Relaxed structures: Li2TiWO6

In Li2TiWO6 at 6 GPa, every Li atom was replaced by Na, Cu or Ag. Each began in the structure of Li2TiWO6, and the atoms and the lattice relaxed at 6 GPa within its symmetry.

Na2TiWO6 (R3), at 6 GPa, relaxed in PBEsol (Quantum ESPRESSO):
{"group": "R3", "cell": {"a": 5.149, "c": 14.994}, "sites": [["Na", "3a", 0, 0, 0.3591], ["Na", "3a", 0, 0, 0.6408], ["O", "9b", 0.0062, 0.3934, 0.4262], ["O", "9b", 0.0652, 0.7168, 0.906], ["Ti", "3a", 0, 0, 0.8515], ["W", "3a", 0, 0, 0.1519]]}

Cu2TiWO6 (R3), at 6 GPa, relaxed in PBEsol (Quantum ESPRESSO):
{"group": "R3", "cell": {"a": 5.059, "c": 13.803}, "sites": [["Cu", "3a", 0, 0, 0.3634], ["Cu", "3a", 0, 0, 0.6346], ["O", "9b", 0.0167, 0.6473, 0.4224], ["O", "9b", 0.0349, 0.3439, 0.9125], ["Ti", "3a", 0, 0, 0.1489], ["W", "3a", 0, 0, 0.8481]]}

Ag2TiWO6 (R3), at 6 GPa, relaxed in PBEsol (Quantum ESPRESSO):
{"group": "R3", "cell": {"a": 5.143, "c": 15.76}, "sites": [["Ag", "3a", 0, 0, 0.3586], ["Ag", "3a", 0, 0, 0.6413], ["O", "9b", 0.0066, 0.3877, 0.4305], ["O", "9b", 0.0588, 0.7112, 0.902], ["Ti", "3a", 0, 0, 0.8486], ["W", "3a", 0, 0, 0.154]]}
